Computed properties of Zn2PtAg (Pmmm)

This crystal was built from Mg2PtAg (Pmmm) by replacing Mg by Zn.

Structure relaxed by PBEsol in a DFT program. Relaxed separately: r2SCAN.

Computing times, on virtual CPUs of a shared Intel Xeon server
Method | k-points | One run
PBEsol | 12×11×6 | 55 s on 1 CPU
r2SCAN | 12×11×6 | 65 s on 1 CPU
HSE06 | 10×9×5 | 94 s on 2 CPUs
HISS | 10×9×5 | 98 s on 2 CPUs
One run is the wall time to compute the 4-atom cell from scratch, at fixed geometry with those k-points, plus any analysis of its bands, orbitals and charges, which differs between methods.

The plasma energy is the unscreened one, from the bands' slopes on the Fermi surface, which was sampled on a fine grid of its own, and not on the k-mesh. It is not the plasmon's energy, which is shifted by transitions between bands. Among metals that have been measured, Drude fits to optical data mostly come within 10% of such values for simple and noble metals. They are up to about 40% lower for transition metals and their compounds, and lower still for strongly correlated ones. The mean over directions is a root mean square. Spin-orbit coupling can matter with Pt: in tests on metals with 5d elements, it lowered the plasma energy by 5% typically and 17% at most. The resistivity is only the part that phonons cause in a perfect, ordered crystal, by the Boltzmann equation with harmonic phonons and no thermal expansion. In tests, half of 74 compounds measured 1.1 to 2 times r2SCAN's value, or 1.2 to 2.1 times PBEsol's, in part from their defects. A quarter measured more, carbides often several times as much, and a few about a third less than was computed. Spin-orbit coupling is left out, and can matter with Pt: in tests with Ta, W, Re, Ir and Pt, leaving it out put the resistivity 4 to 36% low. The mean over directions is the inverse of the mean conductivity, and is near a polycrystal's value.

Property | Method and value
Formation energy (eV/atom) | PBEsol gives −0.311, r2SCAN gives −0.328
Volume per atom (Å³) | PBEsol gives 14.59, r2SCAN gives 14.88
Resistivity from phonons at 300 K (mean over directions), in μΩ cm | PBEsol gives 6.74
Drude plasma energy (mean over directions), in eV | PBEsol gives 7.54

It has no band gap in PBEsol. It has none in HSE06 or HISS either. The machine-learned potential PET-MAD-S 1.6 has no result, as it relaxes the parent to another structure.

At 0 K, PBEsol finds no imaginary vibration in a supercell of 160 atoms.

The crystal is orthorhombic (Pmmm). Its primitive cell in POSCAR format:
Zn2PtAg
1.0
2.8116 0 0
0 3.6008 0
0 0 5.7637
Zn Ag Pt
2 1 1
Direct
0 0 0.2356
0 0 0.7644
0.5 0.5 0.5
0.5 0.5 0